Relaxed structures: W3MoS7Se

In W3MoS7Se, one Se atom in 4 was replaced by Br or Sb. All runs used one cell of 48 atoms, in which the atoms and the lattice relaxed.

Br substituting for Se in W3MoS7Se (P3m1), 1 in 4, relaxed in PBE+D3(BJ) (GPAW):
{"group": "P3m1", "cell": {"a": 6.324, "c": 24.487}, "sites": [["Br", "1a", 0, 0, 0.95], ["Mo", "1c", "2/3", "1/3", 0.3758], ["Mo", "3d", 0.1666, 0.3332, 0.3758], ["S", "1a", 0, 0, 0.312], ["S", "1a", 0, 0, 0.4396], ["S", "1a", 0, 0, 0.8024], ["S", "1c", "2/3", "1/3", 0.0646], ["S", "1c", "2/3", "1/3", 0.1935], ["S", "1c", "2/3", "1/3", 0.5582], ["S", "1c", "2/3", "1/3", 0.6868], ["S", "3d", 0.0058, 0.5029, 0.8068], ["S", "3d", 0.1666, 0.3331, 0.1934], ["S", "3d", 0.1666, 0.3333, 0.5582], ["S", "3d", 0.1667, 0.3334, 0.6867], ["S", "3d", 0.167, 0.3341, 0.065], ["S", "3d", 0.5, 0, 0.312], ["S", "3d", 0.5, 0, 0.4396], ["Se", "3d", 0.0007, 0.5004, 0.9403], ["W", "1a", 0, 0, 0.129], ["W", "1a", 0, 0, 0.6225], ["W", "1c", "2/3", "1/3", 0.8695], ["W", "3d", 0.1596, 0.3192, 0.8694], ["W", "3d", 0.5, 0, 0.6224], ["W", "3d", 0.5002, 0.0004, 0.1292]]}

Sb substituting for Se in W3MoS7Se (P3m1), 1 in 4, spin-polarized, relaxed in PBE+D3(BJ) (GPAW):
{"group": "P3m1", "cell": {"a": 6.335, "c": 24.53}, "sites": [["Mo", "1c", "2/3", "1/3", 0.3765], ["Mo", "3d", 0.1667, 0.3333, 0.3765], ["S", "1a", 0, 0, 0.3129], ["S", "1a", 0, 0, 0.4401], ["S", "1a", 0, 0, 0.8032], ["S", "1c", "2/3", "1/3", 0.0659], ["S", "1c", "2/3", "1/3", 0.1943], ["S", "1c", "2/3", "1/3", 0.5585], ["S", "1c", "2/3", "1/3", 0.6865], ["S", "3d", 0, 0.5, 0.3129], ["S", "3d", 0.0003, 0.5001, 0.804], ["S", "3d", 0.1664, 0.3329, 0.1942], ["S", "3d", 0.1667, 0.3333, 0.5585], ["S", "3d", 0.1667, 0.3334, 0.6865], ["S", "3d", 0.1674, 0.3348, 0.0661], ["S", "3d", 0.5, 0, 0.4401], ["Sb", "1a", 0, 0, 0.9526], ["Se", "3d", 0.5003, 0.0006, 0.9382], ["W", "1a", 0, 0, 0.1299], ["W", "1a", 0, 0, 0.6225], ["W", "1c", "2/3", "1/3", 0.8675], ["W", "3d", 0.1646, 0.3292, 0.8668], ["W", "3d", 0.5, 0, 0.6225], ["W", "3d", 0.5001, 0.0002, 0.1303]]}
